Ti2NbAl5 (P4/mmm)

This crystal was built from Ti2TaAl5 (P4/mmm; itself made from Ti3Al5 by substitution) by replacing Ta by Nb.

PBEsol: plane-wave DFT, gave the structure
PET-OMAD-S: machine-learned potential, relaxed for itself
r2SCAN: meta-GGA DFT, relaxed for itself

Computing times, on virtual CPUs of a shared Intel Xeon (Granite Rapids) server
Method | k-points | One run
PBEsol | 10×10×5 | 46 s on 1 CPU
r2SCAN | 10×10×5 | 2.2 min on 1 CPU
PET-OMAD-S | n/a | under 1 s on 1 CPU
One run is the wall time to compute the 8-atom cell from scratch, at fixed geometry with those k-points, plus any analysis of its bands, orbitals and charges, which differs between methods.

The density of states is a broadened average over interpolated bands, and can be 20% or more from the value at the Fermi level itself. The resistivity is only the part that phonons cause in a perfect, ordered crystal, by the Boltzmann equation with harmonic phonons and no thermal expansion. In tests, half of 39 compounds measured 1.2 to 2 times PBEsol's, in part from their defects. A third measured more, carbides often several times as much, and a few somewhat less. The mean over directions is the inverse of the mean conductivity, and is near a polycrystal's value.

Property | PBEsol | PET-OMAD-S | r2SCAN
Formation energy (eV/atom) | −0.391 | −0.361 | −0.434
Volume per atom (Å³) | 15.75 | 15.75 | 15.94
Resistivity from phonons at 300 K (mean over directions), in μΩ cm | 21.4 | n/a | n/a
Bulk modulus (GPa) | 123 | 107 | 125
Density of states at E_F (states/eV per atom) | 0.46 | n/a | 0.44
Shear modulus (GPa) | 82 | 71 | 86

It has no band gap in PBEsol, and the states at the Fermi level are mainly Ti d.

At 0 K, PBEsol finds no imaginary vibration in a supercell of 144 atoms.

data_Ti2NbAl5
_symmetry_space_group_name_H-M 'P4/mmm'
_symmetry_Int_Tables_number 123
_cell_length_a 3.908
_cell_length_b 3.908
_cell_length_c 8.249
_cell_angle_alpha 90
_cell_angle_beta 90
_cell_angle_gamma 90
loop_
_atom_site_label
_atom_site_fract_x
_atom_site_fract_y
_atom_site_fract_z
Al1 0 0.5 0.2509
Al2 0 0 0
Ti1 0 0 0.5
Ti2 0.5 0.5 0
Nb1 0.5 0.5 0.5